Relaxed structures: TiH2

The outermost plane of H on both faces of a (111) film of TiH2 was replaced by F, Cl or I. The film has 9 atoms in its cell. They relaxed, at the in-plane lattice that an earlier step gave it.

A (111) film of TiH2, about 8 Å thick, relaxed in PBE (Quantum ESPRESSO):
9
Lattice="3.1247 0 0 -1.5624 2.7061 0 0 0 19.3831" pbc="T T F"
H 0 0 6.257
Ti 0 1.804 7.094
H 1.562 0.902 7.714
H 0 1.804 9.002
Ti 1.562 0.902 9.692
H 0 0 10.381
H 1.562 0.902 11.67
Ti 0 0 12.289
H 0 1.804 13.127

A (111) film of TiH2, about 8 Å thick, with F for the outermost H, relaxed in PBE (Quantum ESPRESSO):
9
Lattice="3.1247 0 0 -1.5624 2.7061 0 0 0 19.8684" pbc="T T F"
F 0 0 6.11
Ti 0 1.804 7.303
H 1.562 0.902 7.953
H 0 1.804 9.224
Ti 1.562 0.902 9.934
H 0 0 10.645
H 1.562 0.902 11.915
Ti 0 0 12.566
F 0 1.804 13.759

A (111) film of TiH2, about 8 Å thick, with Cl for the outermost H, relaxed in PBE (Quantum ESPRESSO):
9
Lattice="3.1247 0 0 -1.5624 2.7061 0 0 0 19.8684" pbc="T T F"
Cl 0 0 5.654
Ti 0 1.804 7.286
H 1.562 0.902 7.966
H 0 1.804 9.234
Ti 1.562 0.902 9.934
H 0 0 10.634
H 1.562 0.902 11.902
Ti 0 0 12.582
Cl 0 1.804 14.215

A (111) film of TiH2, about 8 Å thick, with I for the outermost H, relaxed in PBE (Quantum ESPRESSO):
9
Lattice="3.1247 0 0 -1.5624 2.7061 0 0 0 19.8684" pbc="T T F"
I 0 0 5.265
Ti 0 1.804 7.294
H 1.562 0.902 7.959
H 0 1.804 9.242
Ti 1.562 0.902 9.934
H 0 0 10.626
H 1.562 0.902 11.909
Ti 0 0 12.575
I 0 1.804 14.604
